Computed properties of ScLuS3 (Pnma)

ScLuS3 was built from LaLuO3 (Pnma) by replacing O by S, then replacing La by Sc.

Method
We optimised the atoms and lattice with plane-wave r2SCAN in VASP, keeping the symmetry. We then ran the hybrid HSE06 (VASP) on the result. For comparison we relaxed it with PBEsol (GPAW) and the machine-learned potential PET-OMAD-S.

Computing times, on virtual CPUs of a shared Intel Xeon server
Method | k-points | One run
r2SCAN (VASP) | 3×2×3 | not given
r2SCAN (GPAW) | 3×2×3 | 50 min on 8 CPUs
PBEsol (GPAW) | 3×2×3 | 4.5 min on 8 CPUs
HSE06 (VASP) | 2×1×2 | not given
HSE12s (VASP) | 2×1×2 | not given
PET-OMAD-S | n/a | under 1 s on 1 CPU
One run is the wall time to compute the 20-atom cell from scratch, at fixed geometry with those k-points, plus any analysis of its bands, orbitals and charges, which differs between methods.

The formation energy's elemental references include the S8 molecule.

Properties
Property | Method and value
Band gap (eV) | r2SCAN gives 1.98, HSE06 gives 2.69, PBEsol gives 1.47
Formation energy (eV/atom) | r2SCAN gives −2.144, PBEsol gives −1.919, PET-OMAD-S gives −1.824
Volume per atom (Å³) | r2SCAN gives 21.42, PBEsol gives 20.55, PET-OMAD-S gives 20.57
Bulk modulus (GPa) | PET-OMAD-S gives 69
Harmonic-mean electron mass (m_e) | PBEsol gives 0.913
Harmonic-mean hole mass (m_e) | r2SCAN gives 0.56, PBEsol gives 0.50

In r2SCAN the gap is indirect; the valence edge is mainly S p; the conduction edge is mainly Sc d.

Stability
At 0 K, PET-OMAD-S finds a vibration that is very soft or unstable.

Structure
Orthorhombic, Pnma (No. 62), with a = 6.835 Å, b = 9.924 Å, c = 6.314 Å
S 4c (0.072, 3/4, 0.167), 8d (0.319, 0.091, 0.173)
Sc 4c (0.098, 1/4, 0.453)
Lu 4a (0, 0, 0)

Lu has 6 S at 2.57 to 2.74 Å; Sc has 6 S at 2.60 to 2.81 Å.